Relaxed structures: BaGaBi

In BaGaBi, a fraction x of the Ga atoms was replaced by In. Every composition used one cell of 12 atoms with 4 of these sites, and the atoms and the lattice relaxed.

BaGaBi (P3m1), relaxed in PBEsol (VASP):
{"group": "P3m1", "cell": {"a": 4.671, "c": 5.169}, "sites": [["Ba", "1a", 0, 0, 0.9973], ["Bi", "1b", "1/3", "2/3", 0.4397], ["Ga", "1c", "2/3", "1/3", 0.6485]]}

Ba4InGa3Bi4 (P3m1), relaxed in PBEsol (VASP):
{"group": "P3m1", "cell": {"a": 9.463, "c": 5.174}, "sites": [["Ba", "1c", "2/3", "1/3", 0.0133], ["Ba", "3d", 0.163, 0.326, 0.993], ["Bi", "1a", 0, 0, 0.5473], ["Bi", "3d", 0.5053, 0.0107, 0.5697], ["Ga", "3d", 0.3344, 0.1672, 0.3509], ["In", "1b", "1/3", "2/3", 0.3563]]}

Ba2InGaBi2 (Pm), relaxed in r2SCAN (VASP):
{"group": "Pm", "cell": {"a": 5.388, "b": 4.801, "c": 8.345, "beta": 90.14}, "sites": [["Ba", "1a", 0.0194, 0, 0.9921], ["Ba", "1b", 0.9983, 0.5, 0.5073], ["Bi", "1a", 0.4204, 0, 0.3444], ["Bi", "1b", 0.4427, 0.5, 0.8231], ["Ga", "1a", 0.6472, 0, 0.6651], ["In", "1b", 0.6432, 0.5, 0.168]]}

Ba2InGaBi2 (Pm), relaxed in PBEsol (VASP):
{"group": "Pm", "cell": {"a": 5.181, "b": 4.776, "c": 8.32, "beta": 90.25}, "sites": [["Ba", "1a", 0.9965, 0, 0.5078], ["Ba", "1b", 0.0167, 0.5, 0.9912], ["Bi", "1a", 0.4446, 0, 0.8234], ["Bi", "1b", 0.4189, 0.5, 0.3442], ["Ga", "1b", 0.6488, 0.5, 0.665], ["In", "1a", 0.6456, 0, 0.1683]]}

Ba4In3GaBi4 (P3m1), relaxed in PBEsol (VASP):
{"group": "P3m1", "cell": {"a": 9.688, "c": 5.196}, "sites": [["Ba", "1a", 0, 0, 0.9742], ["Ba", "3d", 0.5049, 0.0097, 0.9931], ["Bi", "1b", "1/3", "2/3", 0.5971], ["Bi", "3d", 0.3431, 0.1716, 0.5648], ["Ga", "1c", "2/3", "1/3", 0.353], ["In", "3d", 0.1682, 0.3364, 0.3532]]}

BaInBi (P3m1), relaxed in PBEsol (VASP):
{"group": "P3m1", "cell": {"a": 4.892, "c": 5.226}, "sites": [["Ba", "1a", 0, 0, 0.0169], ["Bi", "1c", "2/3", "1/3", 0.4217], ["In", "1b", "1/3", "2/3", 0.647]]}
